Relaxed structures: Ti2Ru3Sb2

Superlattices of Ti2Ru3Sb2 and Ti2Ru3Bi2 were built with (0001) interfaces. Each has n planes of Sb and then n of Bi, and n was varied. Indices refer to the conventional cell of the ordered crystal (R3m). Each stands free: its atoms and lattice relaxed, so the two kinds of layer share one in-plane lattice. The two pure crystals are given unstrained, in the same structure.

Ti2Ru3Sb2 (R3m), relaxed in PBEsol (VASP):
{"group": "R3m", "cell": {"a": 4.354, "c": 21.133}, "sites": [["Ru", "3a", 0, 0, 0.124], ["Ru", "3a", 0, 0, 0.6181], ["Ru", "3a", 0, 0, 0.8721], ["Sb", "3a", 0, 0, 0.253], ["Sb", "3a", 0, 0, 0.7421], ["Ti", "3a", 0, 0, 0], ["Ti", "3a", 0, 0, 0.492]]}

Ti2Ru3BiSb (R3m), 1 + 1 superlattice, relaxed in PBEsol (VASP):
{"group": "R3m", "cell": {"a": 4.415, "c": 21.163}, "sites": [["Bi", "3a", 0, 0, 0.2544], ["Ru", "3a", 0, 0, 0.1222], ["Ru", "3a", 0, 0, 0.6194], ["Ru", "3a", 0, 0, 0.8701], ["Sb", "3a", 0, 0, 0.7425], ["Ti", "3a", 0, 0, 0.0012], ["Ti", "3a", 0, 0, 0.4915]]}

Ti2Ru3BiSb (R3m), 2 + 2 superlattice, relaxed in r2SCAN (VASP):
{"group": "R3m", "cell": {"a": 4.42, "c": 43.016}, "sites": [["Bi", "3a", 0, 0, 0.1286], ["Bi", "3a", 0, 0, 0.874], ["Ru", "3a", 0, 0, 0.0624], ["Ru", "3a", 0, 0, 0.1914], ["Ru", "3a", 0, 0, 0.4363], ["Ru", "3a", 0, 0, 0.5656], ["Ru", "3a", 0, 0, 0.6905], ["Ru", "3a", 0, 0, 0.9394], ["Sb", "3a", 0, 0, 0.373], ["Sb", "3a", 0, 0, 0.6293], ["Ti", "3a", 0, 0, 0.0001], ["Ti", "3a", 0, 0, 0.2551], ["Ti", "3a", 0, 0, 0.5008], ["Ti", "3a", 0, 0, 0.7522]]}

Ti2Ru3BiSb (R3m), 2 + 2 superlattice, relaxed in PBEsol (VASP):
{"group": "R3m", "cell": {"a": 4.395, "c": 42.681}, "sites": [["Bi", "3a", 0, 0, 0.1262], ["Bi", "3a", 0, 0, 0.8713], ["Ru", "3a", 0, 0, 0.0608], ["Ru", "3a", 0, 0, 0.3093], ["Ru", "3a", 0, 0, 0.4344], ["Ru", "3a", 0, 0, 0.5638], ["Ru", "3a", 0, 0, 0.8085], ["Ru", "3a", 0, 0, 0.9375], ["Sb", "3a", 0, 0, 0.3706], ["Sb", "3a", 0, 0, 0.6272], ["Ti", "3a", 0, 0, 0.2477], ["Ti", "3a", 0, 0, 0.4993], ["Ti", "3a", 0, 0, 0.7449], ["Ti", "3a", 0, 0, 0]]}

Ti2Ru3Bi2 (R3m), relaxed in r2SCAN (VASP):
{"group": "R3m", "cell": {"a": 4.47, "c": 21.657}, "sites": [["Bi", "3a", 0, 0, 0.2581], ["Bi", "3a", 0, 0, 0.7464], ["Ru", "3a", 0, 0, 0.1279], ["Ru", "3a", 0, 0, 0.3826], ["Ru", "3a", 0, 0, 0.8755], ["Ti", "3a", 0, 0, 0.0016], ["Ti", "3a", 0, 0, 0.5066]]}

Ti2Ru3Bi2 (R3m), relaxed in PBEsol (VASP):
{"group": "R3m", "cell": {"a": 4.444, "c": 21.477}, "sites": [["Bi", "3a", 0, 0, 0.254], ["Bi", "3a", 0, 0, 0.7417], ["Ru", "3a", 0, 0, 0.1247], ["Ru", "3a", 0, 0, 0.6171], ["Ru", "3a", 0, 0, 0.8721], ["Ti", "3a", 0, 0, 0.4931], ["Ti", "3a", 0, 0, 0.9986]]}
